Relaxed structures: AgAlS2

In AgAlS2, one Ag atom in 8 was replaced by Co or Cu. All runs used one cell of 32 atoms, in which the atoms and the lattice relaxed.

Co substituting for Ag in AgAlS2 (I-42d), 1 in 8, spin-polarized, relaxed in PBEsol (Quantum ESPRESSO):
{"group": "I-4", "cell": {"a": 7.877, "c": 20.895}, "sites": [["Ag", "2a", 0, 0, 0], ["Ag", "2c", 0, 0.5, 0.25], ["Ag", "2d", 0, 0.5, 0.75], ["Ag", "8g", 0.2385, 0.2491, 0.3774], ["Al", "4e", 0, 0, 0.2471], ["Al", "4f", 0, 0.5, 0.5007], ["Al", "8g", 0.2449, 0.2464, 0.6234], ["Co", "2b", 0, 0, 0.5], ["S", "8g", 0.0161, 0.7316, 0.9365], ["S", "8g", 0.0168, 0.2295, 0.6885], ["S", "8g", 0.0191, 0.2349, 0.1848], ["S", "8g", 0.021, 0.7505, 0.4451]]}

Cu substituting for Ag in AgAlS2 (I-42d), 1 in 8, relaxed in PBEsol (Quantum ESPRESSO):
{"group": "I-4", "cell": {"a": 7.883, "c": 20.946}, "sites": [["Ag", "2a", 0, 0, 0], ["Ag", "2c", 0, 0.5, 0.25], ["Ag", "2d", 0, 0.5, 0.75], ["Ag", "8g", 0.2417, 0.2502, 0.3767], ["Al", "4e", 0, 0, 0.2479], ["Al", "4f", 0, 0.5, 0.5004], ["Al", "8g", 0.2459, 0.2471, 0.6237], ["Cu", "2b", 0, 0, 0.5], ["S", "8g", 0.0167, 0.7315, 0.9368], ["S", "8g", 0.0169, 0.23, 0.6882], ["S", "8g", 0.0197, 0.2339, 0.1855], ["S", "8g", 0.0204, 0.7461, 0.4432]]}
